Relaxed structures: ThPt2Si2

One point defect at a time was put into strained ThPt2Si2: Pt vacancy; Si-on-Pt antisite; N interstitial. The perfect cell has 25 atoms. Its lattice was held, and the atoms relaxed.

ThPt2Si2 (Immm), under -1.2% of biaxial strain in the (100) plane, relaxed in PBEsol:
{"group": "Immm", "cell": {"a": 4.165, "b": 4.266, "c": 9.787}, "sites": [["Pt", "4j", 0, 0.5, 0.2524], ["Si", "4i", 0, 0, 0.3805], ["Th", "2a", 0, 0, 0]]}

A neutral Pt vacancy in ThPt2Si2 (Immm), under -1.2% of biaxial strain in the (100) plane, 25-atom cell, relaxed in PBEsol:
24
Lattice="4.8937 -6.2471 2.133 -4.8937 -6.2471 2.133 -4.8937 -2.0824 -6.3991" pbc="T T T"
Pt -7.397 -6.308 -4.343
Pt -2.43 -6.167 -4.262
Si -3.789 -4.161 -4.28
Si -3.633 -8.387 -4.21
Pt -7.339 -8.351 -2.25
Pt -2.423 -4.116 -2.18
Si -1.26 -10.467 -2.142
Th -4.837 -10.41 -2.148
Pt -2.423 -8.378 -2.087
Th -4.9 -6.247 -2.133
Si -1.17 -6.247 -2.133
Si -1.26 -2.027 -2.125
Si -3.633 -4.107 -0.056
Si -3.692 -12.494 0
Si -3.789 -8.333 0.013
Th 0.057 -8.332 0.015
Pt -2.43 -6.327 -0.004
Th -0.063 -4.138 0.006
Pt -2.445 -10.39 0.117
Pt 2.391 -6.187 0.077
Pt -2.454 -8.33 2.133
Si -1.105 -6.263 2.113
Th 4.831 -6.274 2.127
Si -1.105 -10.396 2.153

A neutral Si-on-Pt antisite in ThPt2Si2 (Immm), under -1.2% of biaxial strain in the (100) plane, 25-atom cell, relaxed in PBEsol:
25
Lattice="4.8937 -6.2471 2.133 -4.8937 -6.2471 2.133 -4.8937 -2.0824 -6.3991" pbc="T T T"
Si -3.753 -8.275 -4.26
Pt -7.392 -6.183 -4.322
Pt -2.431 -6.215 -4.24
Si -3.692 -4.152 -4.244
Th -4.891 -10.411 -2.165
Pt -2.414 -8.391 -2.207
Pt -7.336 -8.304 -2.18
Si -1.134 -2.069 -2.213
Si -1.134 -10.425 -2.053
Th -4.887 -6.247 -2.133
Si -1.171 -6.247 -2.133
Pt -2.414 -4.103 -2.06
Si -3.732 -12.494 0
Pt -2.442 -10.437 0.047
Si -3.692 -8.342 -0.022
Th 0.003 -8.331 0.032
Pt -2.431 -6.279 -0.026
Si -3.753 -4.219 -0.006
Th -0.013 -4.125 0.002
Th -0.013 -0.04 -0.002
Pt 2.395 -6.311 0.056
Si -1.201 -10.432 2.15
Pt -2.455 -8.33 2.133
Si 2.462 -8.33 2.133
Si -1.201 -6.227 2.116

A neutral N interstitial in ThPt2Si2 (Immm), under -1.2% of biaxial strain in the (100) plane, 25-atom cell, relaxed in PBEsol:
26
Lattice="4.8937 -6.2471 2.133 -4.8937 -6.2471 2.133 -4.8937 -2.0824 -6.3991" pbc="T T T"
Si -3.862 -3.981 -4.268
Pt -7.418 -6.349 -4.193
Pt -2.431 -6.051 -4.229
Si -1.356 -10.495 -2.233
Pt -2.525 -4.063 -2.206
Th -4.838 -10.469 -2.117
Pt -6.963 -8.33 -2.133
Pt -2.555 -8.33 -2.133
N 0.618 -8.33 -2.133
Si 1.032 -6.431 -2.131
Th -4.838 -6.19 -2.149
Si -1.057 -2.059 -2.135
Si -1.356 -6.164 -2.033
Pt 2.34 -6.251 -0.095
Pt -2.431 -10.608 -0.037
Si -3.64 -8.415 0.039
Si -3.717 -4.165 0
Th -0.007 -4.165 0
Th -0.091 -8.346 0.074
Pt -2.459 -6.271 0.184
Pt 2.434 -8.305 1.949
Si -1.216 -10.412 2.133
Si -1.057 -6.27 2.135
Si 1.254 -6.162 2.094
Th 4.803 -6.231 2.06
Pt -2.554 -8.325 2.228
